Crystal record: GeSc2Te4 (R3m)

GeSc2Te4 was modelled from GeSb2Te4 (R3m) by replacing Sb by Sc.

The geometry is from rev-vdW-DF2 (VASP, 500 eV cutoff) under symmetry constraints.

Computing times, on virtual CPUs of a shared server
Method | k-points | One run
rev-vdW-DF2 (VASP) | 11×11×11 | 12 min on 16 CPUs
One run is the wall time to compute the 7-atom cell from scratch, at fixed geometry with those k-points, plus any analysis of its bands, orbitals and charges, which differs between methods.

The density of states is a broadened average over interpolated bands, and can be 20% or more from the value at the Fermi level itself.

{"space_group": "R3m (No. 160, hexagonal axes)", "abc_angstrom": [4.075, 4.075, 42.176], "angles": [90, 90, 120], "sites": [["Ge", "3a", 0, 0, 0.4296], ["Sc", "3a", 0, 0, 0.5764], ["Sc", "3a", 0, 0, 0.9983], ["Te", "3a", 0, 0, 0.1318], ["Te", "3a", 0, 0, 0.8723], ["Te", "3a", 0, 0, 0.2879], ["Te", "3a", 0, 0, 0.7036]]}

Method | Formation energy (eV/atom) | Volume per atom (Å³) | Density of states at E_F (states/eV per atom)
rev-vdW-DF2 | −0.873 | 28.88 | 0.25

It has no band gap in rev-vdW-DF2, and the states at the Fermi level are mainly Sc d and Te p.